Relaxed structures: Mg2ZnO3

In Mg2ZnO3, one Mg atom in 16 (site 3 of 3) was replaced by Cu, In or Bi. All runs used one cell of 48 atoms, in which the atoms and the lattice relaxed.

Cu substituting for Mg (site 3 of 3) in Mg2ZnO3 (P-3m1), 1 in 16, spin-polarized, relaxed in r2SCAN:
{"group": "P-3m1", "cell": {"a": 5.98, "c": 14.627}, "sites": [["Cu", "1b", 0, 0, 0.5], ["Mg", "1a", 0, 0, 0], ["Mg", "2d", "1/3", "2/3", 0.1658], ["Mg", "3e", 0, 0.5, 0], ["Mg", "3f", 0, 0.5, 0.5], ["Mg", "6i", 0.1665, 0.333, 0.8343], ["O", "2c", 0, 0, 0.2471], ["O", "2d", "1/3", "2/3", 0.4188], ["O", "2d", "1/3", "2/3", 0.9172], ["O", "6i", 0.0001, 0.5, 0.2467], ["O", "6i", 0.1666, 0.3333, 0.0828], ["O", "6i", 0.1686, 0.3372, 0.5824], ["Zn", "2d", "1/3", "2/3", 0.6691], ["Zn", "6i", 0.1664, 0.3327, 0.3333]]}

Cu substituting for Mg (site 3 of 3) in Mg2ZnO3 (P-3m1), 1 in 16, spin-polarized, relaxed in PBEsol:
{"group": "P-3m1", "cell": {"a": 5.989, "c": 14.629}, "sites": [["Cu", "1b", 0, 0, 0.5], ["Mg", "1a", 0, 0, 0], ["Mg", "2d", "1/3", "2/3", 0.1663], ["Mg", "3e", 0, 0.5, 0], ["Mg", "3f", 0, 0.5, 0.5], ["Mg", "6i", 0.1665, 0.3329, 0.8339], ["O", "2c", 0, 0, 0.2474], ["O", "2d", "1/3", "2/3", 0.4188], ["O", "2d", "1/3", "2/3", 0.917], ["O", "6i", 0, 0.5, 0.2472], ["O", "6i", 0.1666, 0.3333, 0.083], ["O", "6i", 0.1684, 0.3369, 0.5825], ["Zn", "2d", "1/3", "2/3", 0.6691], ["Zn", "6i", 0.1663, 0.3325, 0.3336]]}

In substituting for Mg (site 3 of 3) in Mg2ZnO3 (P-3m1), 1 in 16, relaxed in r2SCAN:
{"group": "P-3m1", "cell": {"a": 6.038, "c": 14.763}, "sites": [["In", "1b", 0, 0, 0.5], ["Mg", "1a", 0, 0, 0], ["Mg", "2d", "1/3", "2/3", 0.163], ["Mg", "3e", 0, 0.5, 0], ["Mg", "3f", 0, 0.5, 0.5], ["Mg", "6i", 0.1664, 0.3329, 0.8361], ["O", "2c", 0, 0, 0.2458], ["O", "2d", "1/3", "2/3", 0.4184], ["O", "2d", "1/3", "2/3", 0.918], ["O", "6i", 0.0015, 0.5007, 0.2439], ["O", "6i", 0.1665, 0.333, 0.0819], ["O", "6i", 0.1719, 0.3437, 0.5845], ["Zn", "2d", "1/3", "2/3", 0.6723], ["Zn", "6i", 0.1692, 0.3383, 0.3285]]}

In substituting for Mg (site 3 of 3) in Mg2ZnO3 (P-3m1), 1 in 16, relaxed in PBEsol:
{"group": "P-3m1", "cell": {"a": 6.047, "c": 14.762}, "sites": [["In", "1b", 0, 0, 0.5], ["Mg", "1a", 0, 0, 0], ["Mg", "2d", "1/3", "2/3", 0.1635], ["Mg", "3e", 0, 0.5, 0], ["Mg", "3f", 0, 0.5, 0.5], ["Mg", "6i", 0.1664, 0.3328, 0.8357], ["O", "2c", 0, 0, 0.2465], ["O", "2d", "1/3", "2/3", 0.4183], ["O", "2d", "1/3", "2/3", 0.9178], ["O", "6i", 0.0015, 0.5007, 0.2445], ["O", "6i", 0.1665, 0.333, 0.0821], ["O", "6i", 0.1719, 0.3438, 0.5847], ["Zn", "2d", "1/3", "2/3", 0.6725], ["Zn", "6i", 0.1691, 0.3383, 0.3288]]}

Bi substituting for Mg (site 3 of 3) in Mg2ZnO3 (P-3m1), 1 in 16, relaxed in r2SCAN:
{"group": "P-3m1", "cell": {"a": 6.082, "c": 14.853}, "sites": [["Bi", "1b", 0, 0, 0.5], ["Mg", "1a", 0, 0, 0], ["Mg", "2d", "1/3", "2/3", 0.1613], ["Mg", "3e", 0, 0.5, 0], ["Mg", "3f", 0, 0.5, 0.5], ["Mg", "6i", 0.1663, 0.3327, 0.8373], ["O", "2c", 0, 0, 0.2449], ["O", "2d", "1/3", "2/3", 0.4194], ["O", "2d", "1/3", "2/3", 0.9188], ["O", "6i", 0.0022, 0.5011, 0.2416], ["O", "6i", 0.1664, 0.3328, 0.0812], ["O", "6i", 0.1787, 0.3575, 0.5892], ["Zn", "2d", "1/3", "2/3", 0.6756], ["Zn", "6i", 0.1709, 0.3418, 0.3253]]}

Bi substituting for Mg (site 3 of 3) in Mg2ZnO3 (P-3m1), 1 in 16, relaxed in PBEsol:
{"group": "P-3m1", "cell": {"a": 6.091, "c": 14.844}, "sites": [["Bi", "1b", 0, 0, 0.5], ["Mg", "1a", 0, 0, 0], ["Mg", "2d", "1/3", "2/3", 0.1618], ["Mg", "3e", 0, 0.5, 0], ["Mg", "3f", 0, 0.5, 0.5], ["Mg", "6i", 0.1663, 0.3325, 0.8368], ["O", "2c", 0, 0, 0.2456], ["O", "2d", "1/3", "2/3", 0.4191], ["O", "2d", "1/3", "2/3", 0.9185], ["O", "6i", 0.002, 0.501, 0.2424], ["O", "6i", 0.1663, 0.3327, 0.0815], ["O", "6i", 0.1787, 0.3573, 0.5892], ["Zn", "2d", "1/3", "2/3", 0.6757], ["Zn", "6i", 0.1709, 0.3418, 0.3257]]}
